AgSn5Sb4 (I4/mmm)

The starting structure is a calculated one from the Alexandria database (agm006089868).

How was it computed?
r2SCAN: meta-GGA DFT (our DFT code), gave the structure
PBEsol: plane-wave DFT (our DFT code), relaxed for itself
PET-MAD-S 1.6: machine-learned potential, relaxed for itself

Computing times, on virtual CPUs of a shared AMD EPYC server
Method | k-points | One run
r2SCAN (our DFT code) | 7×7×7 | 3 min on 1 CPU
r2SCAN (VASP) | 7×7×7 | not given
PBEsol (our DFT code) | 7×7×7 | 60 s on 1 CPU
r2SCAN+D3(BJ)-ATM (our DFT code) | 7×7×7 | 71 s on 1 CPU
HSE06 (our DFT code) | 7×7×7 | 84 s on 16 CPUs
HISS (our DFT code) | 7×7×7 | 2.5 min on 16 CPUs
PET-MAD-S 1.6 | n/a | under 1 s on 1 CPU
One run is the wall time to compute the 10-atom cell from scratch, at fixed geometry with those k-points, plus any analysis of its bands, orbitals and charges, which differs between methods.

The density of states is a broadened average over interpolated bands, and can be 20% or more from the value at the Fermi level itself.

Where are the atoms?
The crystal is tetragonal (I4/mmm). Its primitive cell in POSCAR format:
AgSn5Sb4
1.0
4.2985 0 0
0 -4.2985 0
2.1493 2.1493 -15.1325
Ag Sn Sb
1 5 4
Direct
0 0 0
0.5 0.5 0
0.0954 0.9046 0.8092
0.9046 0.0954 0.1908
0.2988 0.7012 0.4024
0.7012 0.2988 0.5976
0.1976 0.8024 0.6049
0.8024 0.1976 0.3951
0.3991 0.6009 0.2018
0.6009 0.3991 0.7982

What does the calculation predict?
Property | r2SCAN | PBEsol | PET-MAD-S 1.6
Formation energy (eV/atom) | 0.090 | 0.018 | 0.102
Volume per atom (Å³) | 27.96 | 27.16 | 27.75
Bulk modulus (GPa) | n/a | n/a | 57
Density of states at E_F (states/eV per atom) | 0.50 | 0.54 | n/a
Highest phonon at Γ (cm⁻¹) | n/a | 142 | 134

It has no band gap in r2SCAN, and the states at the Fermi level are mainly Sb p and Sn p. It has none in HSE06 or HISS either.

What is known of its stability?
At 0 K, PET-MAD-S 1.6 finds no imaginary vibration in a supercell of 40 atoms. In r2SCAN it is unstable against its elements.